Computed properties of BaMgAgGe2 (I-4m2)

The starting structure is a calculated one from the Open Quantum Materials Database.

Method
Structure relaxed by r2SCAN in our DFT code. Relaxed separately: PBEsol (our DFT code) and the machine-learned potential PET-OMAD-S.

Computing times, on virtual CPUs of a shared AMD EPYC server
Method | k-points | One run
r2SCAN (our DFT code) | 8×8×8 | 49 s on 1 CPU
r2SCAN (VASP) | 8×8×8 | not given
PBEsol (our DFT code) | 8×8×8 | 37 s on 1 CPU
r2SCAN+SOC (our DFT code) | 8×8×8 | 1.6 min on 1 CPU
HSE06 (our DFT code) | 8×8×8 | 45 s on 8 CPUs
HISS+SOC (our DFT code) | 8×8×8 | 3.9 min on 16 CPUs
PET-OMAD-S | n/a | under 1 s on 1 CPU
One run is the wall time to compute the 5-atom cell from scratch, at fixed geometry with those k-points, plus any analysis of its bands, orbitals and charges, which differs between methods.

The density of states is a broadened average over interpolated bands, and can be 20% or more from the value at the Fermi level itself.

Structure
The crystal is tetragonal (I-4m2). Its primitive cell in extended XYZ format, in Å:
5
Lattice="0 4.5851 0 4.5851 0 0 2.2926 2.2926 -5.6201" pbc="T T T"
Mg 4.585 2.293 -2.81
Ge 2.293 2.293 -1.277
Ge 4.585 4.585 -4.343
Ag 2.293 4.585 -2.81
Ba 0 0 0

Properties
Property | Method and value
Formation energy (eV/atom) | r2SCAN gives −0.478, PBEsol gives −0.472, PET-OMAD-S gives −0.455
Volume per atom (Å³) | r2SCAN gives 23.63, PBEsol gives 22.87, PET-OMAD-S gives 22.89
Bulk modulus (GPa) | PBEsol gives 57, PET-OMAD-S gives 54
Density of states at E_F (states/eV per atom) | r2SCAN gives 0.26, PBEsol gives 0.26
Shear modulus (GPa) | PBEsol gives 39, PET-OMAD-S gives 36
Debye temperature from elasticity (K) | PBEsol gives 296, PET-OMAD-S gives 284
Highest phonon at Γ (cm⁻¹) | PBEsol gives 250, PET-OMAD-S gives 244

It has no band gap in r2SCAN. It has none in HSE06 or HISS+SOC either.

Stability
At 0 K, PBEsol finds no imaginary vibration at the zone centre.